Crystal record: HfNi2Zn (P4/mmm)

HfNi2Zn was modelled from TiNi2Zn (P4/mmm) by replacing Ti by Hf.

Structure relaxed by r2SCAN in our DFT code. Also run on that structure: RPA@r2SCAN (VASP). Relaxed separately: the hybrid HSE06 (our DFT code) and PBEsol (our DFT code).

Computing times, on virtual CPUs of a shared AMD EPYC server
Method | k-points | One run
r2SCAN (our DFT code) | 12×12×6 | 40 s on 1 CPU
PBEsol (our DFT code) | 12×12×6 | 24 s on 1 CPU
MS0 (VASP) | 12×12×6 | not given
r2SCAN+rVV10 (our DFT code) | 12×12×6 | 53 s on 1 CPU
HSEsol (our DFT code) | 10×10×5 | 31 s on 4 CPUs
HSE06 (our DFT code) | 10×10×5 | 30 s on 4 CPUs
RPA@r2SCAN (VASP) | n/a | not given
One run is the wall time to compute the 4-atom cell from scratch, at fixed geometry with those k-points, plus any analysis of its bands, orbitals and charges, which differs between methods. The RPA's time for a cell covers about twenty starts of its program, on the primitive cell and several k-meshes, which count as one run.

The properties listed below are for a state with no moment on Ni. The RPA's numerical error is about 5 meV per atom in a crystal with a clear gap and 15 in one without, or at times three times that, so it doesn't resolve smaller differences. Its formation energies count from magnetic elements whose own energies can be 0.1 to 0.2 eV per atom off. The Fermi velocity is from interpolated bands, which at times puts it 10 to 20% too low. HSE06 tends to make a metal's bands too wide and its moments too large, so a GGA is often nearer to measurement. The density of states is a broadened average over interpolated bands, and can be 20% or more from the value at the Fermi level itself.

The crystal is tetragonal (P4/mmm). Its primitive cell in extended XYZ format, in Å:
4
Lattice="3.1192 0 0 0 3.1192 0 0 0 5.6767" pbc="T T T"
Hf 1.56 1.56 0
Ni 0 0 4.152
Ni 0 0 1.525
Zn 1.56 1.56 2.838

At 0 K, PBEsol finds no imaginary vibration at the zone centre.

Property | r2SCAN | HSE06 | PBEsol | RPA@r2SCAN
Formation energy (eV/atom) | −0.334 | −0.318 | −0.358 | −0.340
Volume per atom (Å³) | 13.81 | 14.04 | 13.62 | n/a
Bulk modulus (GPa) | 158 | 146 | 161 | n/a
Density of states at E_F (states/eV per atom) | 0.59 | 0.44 | 0.64 | n/a
Shear modulus (GPa) | 55 | 56 | 54 | n/a
Debye temperature from elasticity (K) | 314 | 316 | 309 | n/a
Highest phonon at Γ (cm⁻¹) | n/a | 209 | 217 | n/a
Mean Fermi velocity (10⁵ m/s) | 4.4 | 5.8 | 4.1 | n/a

It has no band gap in r2SCAN. It has none in HSEsol or HSE06 either.